Relaxed structures: Al6P5N

One point defect at a time was put into Al6P5N: Al vacancy (site 1 of 3); N interstitial. The perfect cell has 36 atoms. Its lattice was held, and the atoms relaxed.

A neutral Al vacancy (site 1 of 3) in Al6P5N (P31m), 36-atom cell, spin-polarized, relaxed in r2SCAN (VASP):
35
Lattice="-3.2267 -5.5888 6.0992 6.4534 0 6.0992 -3.2267 5.5888 6.0992" pbc="T T T"
N -1.097 -1.901 2.329
P 0.967 -1.889 5.328
P -2.12 -0.107 5.328
P 4.387 -0.098 5.345
P -2.279 3.75 5.345
P -2.077 -3.598 5.386
P 1.106 1.916 5.423
Al 2.176 -0.036 6.031
Al -1.119 1.867 6.031
Al -1.045 -1.81 6.531
N -0.898 -1.555 8.326
P 2.138 -3.719 8.425
P -4.29 -0.008 8.425
P 2.194 0.027 8.394
P 5.209 1.803 8.395
P -1.073 1.914 8.394
N 2.16 3.742 8.422
P -1.044 5.413 8.395
Al 1.236 2.141 9.046
Al 0.75 -1.835 9.061
Al -1.964 -0.268 9.061
Al 4.445 -0.318 9.093
Al -2.498 3.69 9.093
P 0.956 -1.866 11.433
P -2.094 -0.105 11.433
P 1.128 1.954 11.425
Al 2.161 -3.71 12.167
Al -4.293 0.016 12.167
Al 2.136 -0.007 12.172
Al -1.074 1.846 12.172
Al -1.082 -1.874 12.587
Al 2.14 3.706 12.594
Al 0.761 -1.855 15.178
Al -1.987 -0.269 15.178
Al 1.207 2.091 15.197

A neutral Al vacancy (site 1 of 3) in Al6P5N (P31m), 36-atom cell, spin-polarized, relaxed in PBEsol (VASP) (doubtful):
35
Lattice="-3.2269 -5.5892 6.0922 6.4538 0 6.0922 -3.2269 5.5892 6.0922" pbc="T T T"
N -1.098 -1.902 2.332
P 2.12 -0.079 2.36
P -1.128 1.796 2.36
P 1.12 1.94 5.057
P 0.969 -1.887 5.323
P -2.118 -0.104 5.323
P 4.362 -0.111 5.346
P -2.277 3.723 5.346
P -2.072 -3.589 5.374
Al 2.113 0.054 6.01
Al -1.009 1.857 6.01
Al -1.036 -1.795 6.532
N -0.876 -1.517 8.322
P 2.136 -3.73 8.439
P -4.298 -0.015 8.439
P 2.193 0.033 8.384
P -1.068 1.916 8.384
N 2.142 3.71 8.392
Al 0.759 -1.848 9.073
Al -1.98 -0.267 9.073
Al 4.457 -0.305 9.072
Al 1.229 2.129 9.056
Al -2.493 3.707 9.072
P 0.954 -1.88 11.449
P -2.105 -0.113 11.449
P 1.123 1.945 11.426
Al 2.165 -3.731 12.201
Al -4.314 0.01 12.201
Al 2.141 -0.007 12.182
Al -1.077 1.85 12.182
Al -1.13 -1.957 12.534
Al 2.138 3.703 12.59
Al 0.757 -1.886 15.146
Al -2.012 -0.287 15.146
Al 1.21 2.096 15.176

A neutral N interstitial in Al6P5N (P31m), 36-atom cell, spin-polarized, relaxed in r2SCAN (VASP):
37
Lattice="-3.2267 -5.5888 6.0992 6.4534 0 6.0992 -3.2267 5.5888 6.0992" pbc="T T T"
N -1.079 -2.003 2.387
P 2.163 -0.081 2.367
P -0.71 1.411 2.565
P -2.291 3.676 5.28
P 0.914 -1.862 5.406
P -2.154 -0.126 5.435
P 4.369 -0.049 5.45
P 1.152 1.946 5.44
P -2.294 -3.628 5.494
Al 2.162 -0.026 6.123
Al -1.089 1.845 6.06
Al -1.131 -1.9 6.539
P -1.068 1.83 8.427
N 2.072 3.793 8.447
P 2.115 -3.715 8.47
N -1.058 -1.86 8.466
P -4.319 0.023 8.463
P 2.213 0.036 8.464
Al 0.796 -1.784 9.061
Al -2.015 -0.275 9.114
Al 1.225 2.158 9.094
Al -2.464 3.649 9.137
Al -1.766 -3.497 9.202
Al 4.452 -0.479 9.199
P 0.821 -1.682 11.392
P -2.219 -0.054 11.47
P 1.066 2.011 11.465
Al -4.424 -0.009 12.196
Al 2.09 0.07 12.209
Al -1.128 1.86 12.209
Al 1.872 -3.523 12.252
Al -1.171 -1.792 12.618
Al 2.149 3.707 12.633
N 1.459 -3.144 14.038
Al 0.701 -1.811 15.051
Al -2.029 -0.244 15.266
Al 1.181 2.058 15.287

A neutral N interstitial in Al6P5N (P31m), 36-atom cell, spin-polarized, relaxed in PBEsol (VASP):
37
Lattice="-3.2269 -5.5892 6.0922 6.4538 0 6.0922 -3.2269 5.5892 6.0922" pbc="T T T"
N -1.077 -2.018 2.387
P 2.157 -0.082 2.37
P -0.677 1.39 2.527
P -2.299 3.68 5.274
P 0.906 -1.866 5.398
P -2.152 -0.123 5.42
P 4.374 -0.059 5.444
P 1.158 1.95 5.435
P -2.317 -3.62 5.496
Al -1.087 1.85 6.043
Al 2.162 -0.032 6.109
Al -1.135 -1.899 6.533
P -1.061 1.831 8.415
N 2.073 3.799 8.444
P 2.116 -3.717 8.467
N -1.048 -1.851 8.455
P -4.309 0.018 8.461
P 2.223 0.043 8.456
Al 0.806 -1.777 9.041
Al -2.004 -0.273 9.101
Al 1.232 2.162 9.077
Al -2.467 3.645 9.124
Al -1.747 -3.486 9.193
Al 4.461 -0.485 9.177
P 0.808 -1.67 11.378
P 1.064 2.019 11.446
P -2.231 -0.056 11.454
Al 1.848 -3.527 12.243
Al -4.439 -0.001 12.184
Al 2.09 0.077 12.194
Al -1.13 1.855 12.194
Al -1.178 -1.784 12.615
Al 2.151 3.703 12.63
N 1.438 -3.166 14.04
Al 0.701 -1.81 15.042
Al -2.031 -0.243 15.252
Al 1.183 2.051 15.278
